Pb4Zn2SnTe7 (R3m)

This crystal was built from Pb4Cd2SnTe7 (R3m; itself made from PbTe by substitution) by replacing Cd by Zn.

We optimised the atoms and lattice with plane-wave PBEsol, keeping the symmetry. For comparison we relaxed it with the machine-learned potential MACE-MPA-0 and r2SCAN.

Computing times, on virtual CPUs of a shared Intel Xeon server
Method | k-points | One run
PBEsol | 8×8×8 | 2.5 min on 4 CPUs
r2SCAN | 8×8×8 | 3.8 min on 4 CPUs
HSE06 | 4×4×4 | 2.7 min on 8 CPUs
HISS | 4×4×4 | 1.7 min on 8 CPUs
MACE-MPA-0 | n/a | under 1 s on 1 CPU
One run is the wall time to compute the 14-atom cell from scratch, at fixed geometry with those k-points, plus any analysis of its bands, orbitals and charges, which differs between methods.

A machine-learned potential finds that this structure, once disturbed, distorts and gains at least 60 meV per atom. Spin-orbit coupling is left out of the properties listed below, though the crystal holds Pb and Te. The density of states is a broadened average over interpolated bands, and can be 20% or more from the value at the Fermi level itself. A review of the runs doubts the band gap from r2SCAN, as this method may have relaxed the cell to another structure than the given one.

Band gap (eV): PBEsol gives 0.00, r2SCAN gives 0.13
Formation energy (eV/atom): PBEsol gives −0.271, MACE-MPA-0 gives −0.327, r2SCAN gives −0.374
Volume per atom (Å³): PBEsol gives 29.76, MACE-MPA-0 gives 32.91, r2SCAN gives 33.24
Density of states within 0.4 eV of E_F (states/eV per atom): PBEsol gives 0.17

It has no band gap in PBEsol.

At 0 K, MACE-MPA-0 finds a vibration that is very soft or unstable.

The crystal is trigonal (R3m). Its primitive cell in fractional coordinates:
a, b, c = 4.363, 4.363, 25.395 Å; α, β, γ = 94.93°, 94.93°, 60°
Zn 0.9264 0.9264 0.7791
Zn 0.5023 0.5023 0.507
Sn 0.3553 0.3553 0.066
Te 0.998 0.998 0.9941
Te 0.2794 0.2794 0.8382
Te 0.574 0.574 0.7221
Te 0.8551 0.8551 0.5654
Te 0.1497 0.1497 0.4492
Te 0.4312 0.4312 0.2936
Te 0.713 0.713 0.1389
Pb 0.6387 0.6387 0.9162
Pb 0.2145 0.2145 0.6434
Pb 0.7901 0.7901 0.3703
Pb 0.0721 0.0721 0.2164